Relaxed structures: Sr2ZnPBi

In Sr2ZnPBi, one Bi atom in 6 was replaced by Ge, Sn or Sb. All runs used one cell of 30 atoms, in which the atoms and the lattice relaxed.

Sr2ZnPBi (P-1), relaxed in r2SCAN:
{"group": "P-1", "cell": {"a": 4.498, "b": 7.65, "c": 9.461, "alpha": 72.99, "beta": 89.99, "gamma": 89.99}, "sites": [["Bi", "2i", 0.25, 0.6945, 0.6986], ["P", "2i", 0.25, 0.8262, 0.1764], ["Sr", "2i", 0.25, 0.2232, 0.0273], ["Sr", "2i", 0.25, 0.1956, 0.608], ["Zn", "2i", 0.25, 0.5179, 0.2584]]}

Sr2ZnPBi (P-1), relaxed in PBEsol:
{"group": "P-1", "cell": {"a": 4.458, "b": 7.536, "c": 9.3, "alpha": 73.49, "beta": 89.99, "gamma": 89.99}, "sites": [["Bi", "2i", 0.25, 0.6939, 0.6976], ["P", "2i", 0.2501, 0.8318, 0.1753], ["Sr", "2i", 0.2499, 0.227, 0.0262], ["Sr", "2i", 0.25, 0.195, 0.6073], ["Zn", "2i", 0.25, 0.5207, 0.2609]]}

Sr2ZnPBi (P-1), relaxed in r2SCAN+D3(BJ)-ATM:
{"group": "P-1", "cell": {"a": 4.482, "b": 7.592, "c": 9.382, "alpha": 73.19, "beta": 89.99, "gamma": 89.99}, "sites": [["Bi", "2i", 0.25, 0.6943, 0.6984], ["P", "2i", 0.25, 0.8279, 0.1763], ["Sr", "2i", 0.2499, 0.2252, 0.027], ["Sr", "2i", 0.25, 0.1944, 0.6073], ["Zn", "2i", 0.25, 0.5186, 0.2598]]}

Sr2ZnPBi (P-1), relaxed in HSE06:
{"group": "P-1", "cell": {"a": 4.495, "b": 7.709, "c": 9.45, "alpha": 73.07, "beta": 89.98, "gamma": 89.96}, "sites": [["Bi", "2i", 0.2496, 0.6942, 0.6985], ["P", "2i", 0.2498, 0.8268, 0.1766], ["Sr", "2i", 0.2499, 0.2203, 0.0275], ["Sr", "2i", 0.2502, 0.1902, 0.6092], ["Zn", "2i", 0.2503, 0.5183, 0.2599]]}

Ge substituting for Bi in Sr2ZnPBi (P-1), 1 in 6, relaxed in r2SCAN:
30
Lattice="7.6643 -4.4148 -0.0311 -4.8771 -0.0003 -9.0455 7.6642 8.8296 -0.0306" pbc="T T T"
Sr 1.023 -3.31 -8.784
Sr 0.999 1.15 -8.752
Sr 0.977 5.466 -8.794
P 3.687 -3.289 -7.473
P 3.681 1.084 -7.462
P 3.62 5.509 -7.489
Zn 5.816 0.803 -6.737
Zn -1.849 1.448 -6.717
Zn 5.737 5.492 -6.744
Bi 7.271 3.266 -6.383
Bi -0.448 -1.065 -6.333
Ge -0.32 3.318 -6.307
Sr 10.903 3.331 -5.552
Sr 3.123 -1.105 -5.504
Sr 3.06 3.297 -5.537
Sr 7.253 1.051 -3.647
Sr -0.445 1.161 -3.599
Sr 7.264 5.514 -3.595
Bi 3.134 1.11 -2.757
Bi 10.844 1.099 -2.796
Bi 10.819 5.511 -2.764
Zn 4.675 -1.094 -2.358
Zn 4.712 3.289 -2.383
Zn 12.376 3.309 -2.376
P 6.789 -1.083 -1.601
P 6.84 3.286 -1.649
P 6.835 7.733 -1.622
Sr 9.444 -1.094 -0.333
Sr 9.476 3.288 -0.28
Sr 1.81 -1.09 -0.248

Ge substituting for Bi in Sr2ZnPBi (P-1), 1 in 6, relaxed in PBEsol:
30
Lattice="7.5571 -4.3732 0.0002 -4.8447 0.0009 -8.9417 7.5544 8.7418 0.0003" pbc="T T T"
Sr 0.902 5.41 -8.682
Sr 8.504 5.463 -8.663
Sr 0.927 1.145 -8.635
P 3.568 -3.261 -7.365
P 3.563 1.072 -7.357
P 3.497 5.456 -7.385
Zn 5.684 0.808 -6.603
Zn -1.873 1.419 -6.613
Zn 5.598 5.439 -6.608
Bi 7.128 3.23 -6.258
Bi -0.482 -1.049 -6.24
Ge -0.348 3.286 -6.211
Sr 3.048 -1.095 -5.412
Sr 2.998 3.263 -5.445
Sr 10.718 3.296 -5.427
Sr 7.146 1.034 -3.574
Sr -0.448 1.155 -3.556
Sr 7.15 5.461 -3.527
Bi 3.081 1.099 -2.715
Bi 10.686 1.085 -2.724
Bi 10.656 5.455 -2.689
Zn 4.667 3.253 -2.356
Zn 4.628 -1.084 -2.329
Zn 12.219 3.276 -2.315
P 6.779 3.253 -1.595
P 6.769 7.659 -1.564
P 6.723 -1.071 -1.535
Sr 9.337 -1.087 -0.278
Sr 1.809 -1.079 -0.228
Sr 9.366 3.254 -0.229

Ge substituting for Bi in Sr2ZnPBi (P-1), 1 in 6, relaxed in HSE06:
30
Lattice="7.7223 -4.4198 -0.0124 -4.9327 0.0056 -9.0579 7.7121 8.8221 -0.0152" pbc="T T T"
Sr 1.027 -3.304 -8.785
Sr 1.007 1.153 -8.756
Sr 0.981 5.468 -8.797
P 3.682 -3.283 -7.465
P 3.682 1.083 -7.456
P 3.618 5.51 -7.481
Zn 5.829 0.787 -6.712
Zn -1.894 1.433 -6.709
Zn 5.748 5.474 -6.716
Bi 7.31 3.261 -6.364
Bi -0.467 -1.061 -6.332
Ge -0.321 3.315 -6.308
Sr 3.087 -1.105 -5.513
Sr 3.044 3.291 -5.544
Sr 10.935 3.324 -5.54
Sr 7.339 1.048 -3.616
Sr -0.422 1.162 -3.584
Sr 7.342 5.512 -3.565
Bi 3.145 1.11 -2.751
Bi 10.918 1.092 -2.773
Bi 10.887 5.504 -2.741
Zn 4.71 -1.085 -2.366
Zn 4.746 3.291 -2.388
Zn 12.464 3.308 -2.363
P 6.837 -1.087 -1.587
P 6.891 3.281 -1.638
P 6.88 7.728 -1.608
Sr 9.487 -1.101 -0.313
Sr 9.52 3.279 -0.259
Sr 1.803 -1.09 -0.239

Sn substituting for Bi in Sr2ZnPBi (P-1), 1 in 6, relaxed in r2SCAN:
30
Lattice="7.6939 -4.4392 -0.0314 -4.8961 -0.0008 -9.0769 7.6938 8.8783 -0.0301" pbc="T T T"
Sr 8.703 5.547 -8.872
Sr 0.999 1.136 -8.832
Sr 1.001 5.518 -8.846
P 3.643 -3.343 -7.504
P 3.65 1.112 -7.508
P 3.648 5.545 -7.515
Zn 5.779 0.993 -6.771
Zn 5.766 5.547 -6.776
Zn -1.919 1.253 -6.744
Bi -0.413 -1.089 -6.352
Bi 7.297 3.309 -6.395
Sn -0.351 3.331 -6.344
Sr 10.911 3.331 -5.565
Sr 3.215 -1.107 -5.531
Sr 3.144 3.323 -5.542
Sr -0.415 1.142 -3.575
Sr 7.288 1.076 -3.615
Sr 7.295 5.552 -3.601
Bi 3.176 1.109 -2.751
Bi 10.886 1.107 -2.79
Bi 10.876 5.546 -2.775
Zn 4.718 -1.107 -2.363
Zn 4.725 3.318 -2.372
Zn 12.414 3.325 -2.39
P 6.864 3.323 -1.659
P 6.838 -1.103 -1.602
P 6.851 7.772 -1.632
Sr 1.799 -1.1 -0.264
Sr 9.496 -1.11 -0.293
Sr 9.494 3.317 -0.295

Sn substituting for Bi in Sr2ZnPBi (P-1), 1 in 6, relaxed in PBEsol:
30
Lattice="7.5798 -4.3982 0.0019 -4.8617 0.0002 -8.9689 7.5777 8.7927 0.0027" pbc="T T T"
Sr 0.919 1.127 -8.712
Sr 0.921 5.467 -8.725
Sr 8.508 5.494 -8.716
P 3.518 -3.313 -7.391
P 3.524 1.099 -7.396
P 3.521 5.492 -7.405
Zn 5.638 0.986 -6.629
Zn -1.944 1.238 -6.634
Zn 5.623 5.495 -6.634
Bi -0.443 -1.074 -6.255
Bi 7.151 3.275 -6.263
Sn -0.375 3.3 -6.246
Sr 3.127 -1.098 -5.435
Sr 3.076 3.29 -5.444
Sr 10.718 3.298 -5.435
Sr -0.418 1.132 -3.533
Sr 7.171 1.066 -3.541
Sr 7.175 5.499 -3.527
Bi 3.12 1.098 -2.707
Bi 10.717 1.094 -2.713
Bi 10.704 5.492 -2.699
Zn 4.669 -1.098 -2.338
Zn 4.673 3.285 -2.339
Zn 12.247 3.292 -2.325
P 6.795 3.292 -1.597
P 6.78 7.698 -1.57
P 6.769 -1.092 -1.539
Sr 1.798 -1.09 -0.242
Sr 9.381 -1.102 -0.236
Sr 9.377 3.284 -0.239

Sn substituting for Bi in Sr2ZnPBi (P-1), 1 in 6, relaxed in HSE06:
30
Lattice="7.7519 -4.4452 -0.0135 -4.9504 0.0056 -9.0848 7.7405 8.8707 -0.0155" pbc="T T T"
Sr 1.017 -3.325 -8.839
Sr 1.007 1.14 -8.831
Sr 1.004 5.52 -8.845
P 3.644 -3.339 -7.491
P 3.649 1.114 -7.499
P 3.645 5.546 -7.503
Zn 5.792 0.979 -6.746
Zn -1.96 1.235 -6.729
Zn 5.778 5.529 -6.747
Bi -0.425 -1.087 -6.351
Bi 7.339 3.303 -6.377
Sn -0.363 3.331 -6.343
Sr 10.935 3.32 -5.552
Sr 3.187 -1.108 -5.537
Sr 3.119 3.318 -5.546
Sr -0.389 1.145 -3.561
Sr 7.37 1.072 -3.586
Sr 7.373 5.549 -3.573
Bi 10.956 1.099 -2.766
Bi 10.943 5.539 -2.751
Bi 3.19 1.107 -2.742
Zn 4.756 -1.102 -2.37
Zn 4.755 3.321 -2.375
Zn 12.5 3.322 -2.376
P 6.89 -1.107 -1.588
P 6.911 3.318 -1.649
P 6.895 7.766 -1.62
Sr 1.791 -1.102 -0.256
Sr 9.541 -1.117 -0.27
Sr 9.534 3.309 -0.275

Sb substituting for Bi in Sr2ZnPBi (P-1), 1 in 6, relaxed in r2SCAN:
30
Lattice="7.6387 -4.4879 -0.0072 -4.8887 -0.0001 -9.0286 7.6381 8.9748 -0.0066" pbc="T T T"
Sr 0.97 1.132 -8.772
Sr 0.965 5.598 -8.78
Sr 8.613 5.609 -8.787
P 3.607 -3.359 -7.443
P 3.603 1.117 -7.438
P 3.589 5.606 -7.442
Zn 5.737 1.081 -6.696
Zn -1.899 1.172 -6.693
Zn 5.718 5.598 -6.696
Bi -0.424 -1.114 -6.308
Sb -0.448 3.368 -6.313
Bi 7.23 3.354 -6.319
Sr 3.15 -1.123 -5.492
Sr 3.114 3.362 -5.502
Sr 10.818 3.369 -5.502
Sr 7.226 1.112 -3.559
Sr -0.421 1.133 -3.549
Sr 7.226 5.607 -3.548
Bi 3.158 1.124 -2.732
Bi 10.805 1.12 -2.739
Bi 10.803 5.608 -2.733
Zn 4.673 3.362 -2.353
Zn 4.664 -1.119 -2.339
Zn 12.311 3.365 -2.347
P 6.793 -1.117 -1.597
P 6.8 3.359 -1.6
P 6.801 7.854 -1.597
Sr 9.421 -1.119 -0.263
Sr 9.428 3.362 -0.253
Sr 1.787 -1.121 -0.245

Sb substituting for Bi in Sr2ZnPBi (P-1), 1 in 6, relaxed in PBEsol:
30
Lattice="7.5265 -4.4468 0.0251 -4.8551 -0.0003 -8.9209 7.5257 8.8921 0.026" pbc="T T T"
Sr 0.888 5.543 -8.659
Sr 0.895 1.124 -8.649
Sr 8.425 5.556 -8.632
P 3.488 -3.327 -7.333
P 3.485 1.106 -7.328
P 3.468 5.555 -7.333
Zn 5.602 1.07 -6.556
Zn -1.922 1.162 -6.586
Zn 5.579 5.546 -6.555
Bi -0.449 -1.104 -6.21
Sb -0.471 3.337 -6.215
Bi 7.093 3.323 -6.189
Sr 3.074 -1.113 -5.396
Sr 3.038 3.33 -5.407
Sr 10.629 3.339 -5.373
Sr -0.426 1.125 -3.506
Sr 7.111 1.099 -3.484
Sr 7.111 5.556 -3.472
Bi 3.102 1.114 -2.689
Bi 10.639 1.109 -2.665
Bi 10.635 5.557 -2.657
Zn 4.609 -1.108 -2.304
Zn 4.621 3.33 -2.324
Zn 12.146 3.334 -2.282
P 6.722 -1.106 -1.532
P 6.731 3.327 -1.539
P 6.731 7.781 -1.534
Sr 1.785 -1.111 -0.226
Sr 9.307 -1.109 -0.212
Sr 9.313 3.331 -0.201

Sb substituting for Bi in Sr2ZnPBi (P-1), 1 in 6, relaxed in r2SCAN+D3(BJ)-ATM:
30
Lattice="7.5827 -4.4713 0.0027 -4.8645 -0.0001 -8.973 7.582 8.9415 0.0032" pbc="T T T"
Sr 0.94 1.129 -8.712
Sr 0.935 5.576 -8.72
Sr 8.527 5.588 -8.717
P 3.561 -3.346 -7.387
P 3.558 1.113 -7.382
P 3.544 5.585 -7.387
Zn 5.684 1.078 -6.637
Zn -1.897 1.167 -6.644
Zn 5.664 5.577 -6.636
Bi -0.425 -1.11 -6.265
Bi 7.173 3.342 -6.266
Sb -0.449 3.355 -6.27
Sr 3.077 3.35 -5.453
Sr 3.113 -1.119 -5.443
Sr 10.724 3.357 -5.443
Sr -0.416 1.129 -3.532
Sr 7.175 1.108 -3.533
Sr 7.175 5.586 -3.522
Bi 3.127 1.12 -2.71
Bi 10.718 1.115 -2.707
Bi 10.715 5.588 -2.701
Zn 4.63 -1.115 -2.323
Zn 4.64 3.349 -2.338
Zn 12.222 3.352 -2.321
P 6.751 -1.113 -1.577
P 6.758 3.346 -1.581
P 6.759 7.824 -1.577
Sr 1.786 -1.117 -0.239
Sr 9.364 -1.115 -0.247
Sr 9.37 3.349 -0.237

Sb substituting for Bi in Sr2ZnPBi (P-1), 1 in 6, relaxed in HSE06:
30
Lattice="7.6995 -4.4871 0.0106 -4.9482 0.0006 -9.035 7.6955 8.9673 0.0119" pbc="T T T"
Sr 0.986 -3.365 -8.768
Sr 0.981 1.131 -8.76
Sr 0.974 5.593 -8.767
P 3.614 -3.358 -7.43
P 3.61 1.114 -7.424
P 3.594 5.6 -7.428
Zn 5.762 1.081 -6.67
Zn -1.934 1.172 -6.686
Zn 5.74 5.593 -6.669
Bi -0.445 -1.112 -6.304
Sb -0.463 3.367 -6.308
Bi 7.269 3.352 -6.297
Sr 3.129 -1.125 -5.492
Sr 3.095 3.358 -5.502
Sr 10.858 3.364 -5.483
Sr -0.403 1.133 -3.538
Sr 7.305 1.11 -3.53
Sr 7.304 5.603 -3.518
Bi 3.178 1.121 -2.724
Bi 10.885 1.114 -2.713
Bi 10.882 5.6 -2.707
Zn 4.708 3.358 -2.35
Zn 4.699 -1.12 -2.334
Zn 12.406 3.358 -2.325
P 6.846 -1.117 -1.581
P 6.852 3.356 -1.584
P 6.852 7.848 -1.58
Sr 9.469 -1.12 -0.246
Sr 9.476 3.357 -0.235
Sr 9.473 7.847 -0.233
